Relaxed structures: Pb2Zn2SeTe3

In Pb2Zn2SeTe3, every Pb atom was replaced by Mg, Sn or Hg. Each began in the structure of Pb2Zn2SeTe3, and the atoms and the lattice relaxed within its symmetry.

Pb2Zn2SeTe3 (P3m1), unstable to distortion according to a learned potential, relaxed in r2SCAN (VASP):
{"group": "P3m1", "cell": {"a": 4.356, "c": 17.128}, "sites": [["Pb", "1c", "2/3", "1/3", 0.5071], ["Pb", "1c", "2/3", "1/3", 0.9936], ["Se", "1a", 0, 0, 0.9121], ["Te", "1a", 0, 0, 0.4084], ["Te", "1c", "2/3", "1/3", 0.2017], ["Te", "1c", "2/3", "1/3", 0.7162], ["Zn", "1a", 0, 0, 0.248], ["Zn", "1a", 0, 0, 0.7629]]}

Pb2Zn2SeTe3 (P3m1), unstable to distortion according to a learned potential, relaxed in PBEsol (GPAW):
{"group": "P3m1", "cell": {"a": 4.314, "c": 16.844}, "sites": [["Pb", "1c", "2/3", "1/3", 0.5083], ["Pb", "1c", "2/3", "1/3", 0.9949], ["Se", "1a", 0, 0, 0.9121], ["Te", "1a", 0, 0, 0.4083], ["Te", "1c", "2/3", "1/3", 0.201], ["Te", "1c", "2/3", "1/3", 0.715], ["Zn", "1a", 0, 0, 0.248], ["Zn", "1a", 0, 0, 0.7624]]}

Mg2Zn2SeTe3 (P3m1), relaxed in PBEsol (GPAW):
{"group": "P3m1", "cell": {"a": 4.325, "c": 14.223}, "sites": [["Mg", "1c", "2/3", "1/3", 0.5051], ["Mg", "1c", "2/3", "1/3", 0.9864], ["Se", "1a", 0, 0, 0.9358], ["Te", "1a", 0, 0, 0.4291], ["Te", "1c", "2/3", "1/3", 0.1838], ["Te", "1c", "2/3", "1/3", 0.702], ["Zn", "1a", 0, 0, 0.2442], ["Zn", "1a", 0, 0, 0.7636]]}

Sn2Zn2SeTe3 (P3m1), unstable to distortion according to a learned potential, relaxed in r2SCAN (VASP):
{"group": "P3m1", "cell": {"a": 4.269, "c": 17.693}, "sites": [["Se", "1a", 0, 0, 0.9118], ["Sn", "1c", "2/3", "1/3", 0.5026], ["Sn", "1c", "2/3", "1/3", 0.99], ["Te", "1a", 0, 0, 0.4088], ["Te", "1c", "2/3", "1/3", 0.205], ["Te", "1c", "2/3", "1/3", 0.7184], ["Zn", "1a", 0, 0, 0.2498], ["Zn", "1a", 0, 0, 0.7636]]}

Sn2Zn2SeTe3 (P3m1), unstable to distortion according to a learned potential, relaxed in PBEsol (GPAW):
{"group": "P3m1", "cell": {"a": 4.242, "c": 17.087}, "sites": [["Se", "1a", 0, 0, 0.9123], ["Sn", "1c", "2/3", "1/3", 0.5061], ["Sn", "1c", "2/3", "1/3", 0.9931], ["Te", "1a", 0, 0, 0.409], ["Te", "1c", "2/3", "1/3", 0.2018], ["Te", "1c", "2/3", "1/3", 0.715], ["Zn", "1a", 0, 0, 0.2495], ["Zn", "1a", 0, 0, 0.7631]]}

Hg2Zn2SeTe3 (P3m1), relaxed in r2SCAN (VASP):
{"group": "P3m1", "cell": {"a": 4.405, "c": 14.515}, "sites": [["Hg", "1c", "2/3", "1/3", 0.5087], ["Hg", "1c", "2/3", "1/3", 0.9925], ["Se", "1a", 0, 0, 0.9286], ["Te", "1a", 0, 0, 0.4272], ["Te", "1c", "2/3", "1/3", 0.1873], ["Te", "1c", "2/3", "1/3", 0.7014], ["Zn", "1a", 0, 0, 0.2448], ["Zn", "1a", 0, 0, 0.7596]]}

Hg2Zn2SeTe3 (P3m1), relaxed in PBEsol (GPAW):
{"group": "P3m1", "cell": {"a": 4.367, "c": 14.378}, "sites": [["Hg", "1c", "2/3", "1/3", 0.5084], ["Hg", "1c", "2/3", "1/3", 0.9925], ["Se", "1a", 0, 0, 0.9289], ["Te", "1a", 0, 0, 0.4274], ["Te", "1c", "2/3", "1/3", 0.1876], ["Te", "1c", "2/3", "1/3", 0.7014], ["Zn", "1a", 0, 0, 0.2447], ["Zn", "1a", 0, 0, 0.759]]}

Hg2Zn2SeTe3 (P3m1), held on the lattice of Pb2Zn2SeTe3, relaxed in r2SCAN (VASP):
{"group": "P3m1", "cell": {"a": 4.356, "c": 17.125}, "sites": [["Hg", "1c", "2/3", "1/3", 0.5195], ["Hg", "1c", "2/3", "1/3", 0.9238], ["Se", "1a", 0, 0, 0.8938], ["Te", "1a", 0, 0, 0.4527], ["Te", "1c", "2/3", "1/3", 0.2401], ["Te", "1c", "2/3", "1/3", 0.6927], ["Zn", "1a", 0, 0, 0.2867], ["Zn", "1a", 0, 0, 0.7408]]}

Hg2Zn2SeTe3 (P3m1), held on the lattice of Pb2Zn2SeTe3, relaxed in PBEsol (GPAW):
{"group": "P3m1", "cell": {"a": 4.314, "c": 16.843}, "sites": [["Hg", "1c", "2/3", "1/3", 0.5203], ["Hg", "1c", "2/3", "1/3", 0.9265], ["Se", "1a", 0, 0, 0.8938], ["Te", "1a", 0, 0, 0.4511], ["Te", "1c", "2/3", "1/3", 0.2384], ["Te", "1c", "2/3", "1/3", 0.6915], ["Zn", "1a", 0, 0, 0.2873], ["Zn", "1a", 0, 0, 0.741]]}
